Lu2BiO2 (I4/mmm)

The starting structure is a guess, made by putting other elements into another crystal's structure, and relaxing or resizing it with learned potentials.

r2SCAN: meta-GGA DFT (our DFT code), gave the structure
PBEsol: plane-wave DFT (our DFT code), relaxed for itself
MACE-MPA-0: machine-learned potential, relaxed for itself

Computing times, on virtual CPUs of a shared Intel Xeon server
Method | k-points | One run
r2SCAN (our DFT code) | 9×9×9 | 60 s on 1 CPU
r2SCAN (VASP) | 9×9×9 | not given
PBEsol (our DFT code) | 9×9×9 | 34 s on 1 CPU
rMS-RPBEl (VASP) | 9×9×9 | not given
r2SCAN+D3(BJ)-ATM (our DFT code) | 9×9×9 | 44 s on 1 CPU
HSE06 (our DFT code) | 9×9×9 | 51 s on 8 CPUs
HSEsol (our DFT code) | 9×9×9 | 65 s on 8 CPUs
MACE-MPA-0 | n/a | under 1 s on 1 CPU
One run is the wall time to compute the 5-atom cell from scratch, at fixed geometry with those k-points, plus any analysis of its bands, orbitals and charges, which differs between methods.

The density of states is a broadened average over interpolated bands, and can be 20% or more from the value at the Fermi level itself.

Tetragonal, I4/mmm (No. 139), with a = 3.791 Å, c = 13.221 Å
O 4d (0, 1/2, 1/4)
Lu 4e (0, 0, 0.3313)
Bi 2a (0, 0, 0)

Property | Method and value
Formation energy (eV/atom) | r2SCAN gives −2.874, PBEsol gives −2.680, MACE-MPA-0 gives −2.786
Volume per atom (Å³) | r2SCAN gives 19.00, PBEsol gives 18.59, MACE-MPA-0 gives 18.96
Bulk modulus (GPa) | PBEsol gives 79, MACE-MPA-0 gives 77
Density of states at E_F (states/eV per atom) | r2SCAN gives 0.11, PBEsol gives 0.11
Shear modulus (GPa) | PBEsol gives 37, MACE-MPA-0 gives 32
Debye temperature from elasticity (K) | PBEsol gives 235, MACE-MPA-0 gives 219

It has no band gap in r2SCAN, and the states at the Fermi level are mainly Bi p. It has none in HSE06 or HSEsol either.

The measured lattice constant a is 3.808 Å (quoted by Kawasoko et al., 2022; one of 2 reports), while r2SCAN gives 3.791 Å. The measured lattice constant c is 13.06 Å (quoted by Kawasoko et al., 2022; one of 2 reports), while r2SCAN gives 13.221 Å. The measured volume per atom is 18.94 Å³ (quoted by Kawasoko et al., 2022), while r2SCAN gives 19.00 Å³.

At 0 K, PBEsol finds no imaginary vibration at the zone centre, though MACE-MPA-0 finds it unstable, with imaginary vibration in a supercell of 20 atoms (down to 42i cm⁻¹).